Computed properties of YAuOSe (Cmme)

The starting structure is a calculated one from the Open Quantum Materials Database.

r2SCAN: meta-GGA DFT (our DFT code), gave the structure
HSE06: hybrid DFT (our DFT code), relaxed for itself
PBEsol: plane-wave DFT (our DFT code), relaxed for itself
r2SCAN+SOC: meta-GGA DFT (our DFT code), at the r2SCAN geometry

Computing times, on virtual CPUs of a shared AMD EPYC server
Method | k-points | One run
r2SCAN (our DFT code) | 10×10×4 | 85 s on 1 CPU
r2SCAN (VASP) | 10×10×4 | not given
PBEsol (our DFT code) | 10×10×4 | 58 s on 1 CPU
rMS-RPBEl (VASP) | 10×10×4 | not given
r2SCAN+SOC (our DFT code) | 10×10×4 | 2 min on 2 CPUs
HSE03 (VASP) | 5×5×2 | not given
HSE06 (our DFT code) | 10×10×4 | 53 s on 8 CPUs
One run is the wall time to compute the 8-atom cell from scratch, at fixed geometry with those k-points, plus any analysis of its bands, orbitals and charges, which differs between methods.

The crystal is orthorhombic (Cmme). Its primitive cell in JSON:
{"lattice_angstrom": [[2.7939, -2.8101, 0.0], [2.7939, 2.8101, 0.0], [0.0, 0.0, 9.5798]], "species": ["O", "O", "Se", "Se", "Y", "Y", "Au", "Au"], "fractional": [[0.75, 0.75, 0.5], [0.25, 0.25, 0.5], [0.25, 0.75, 0.78], [0.75, 0.25, 0.22], [0.25, 0.75, 0.3865], [0.75, 0.25, 0.6135], [0.5, 0.0, 0.0], [0.0, 0.5, 0.0]]}

Y has 4 O at 2.26 Å.

Property | r2SCAN | HSE06 | PBEsol | r2SCAN+SOC
Band gap (eV) | 0.82 | 1.26 | 0.42 | 0.67
Formation energy (eV/atom) | −2.122 | −2.039 | −1.942 | n/a
Volume per atom (Å³) | 18.80 | 18.81 | 18.22 | n/a
Bulk modulus (GPa) | n/a | n/a | 92 | n/a
Harmonic-mean electron mass (m_e) | 0.739 | n/a | 0.933 | 0.772
Harmonic-mean hole mass (m_e) | 0.32 | n/a | n/a | 0.29
Shear modulus (GPa) | n/a | n/a | 39 | n/a

In r2SCAN the gap is indirect. The machine-learned potential MACE-MPA-0 disagrees on the bulk modulus, giving 66 GPa.

At 0 K, r2SCAN finds no imaginary vibration at the zone centre.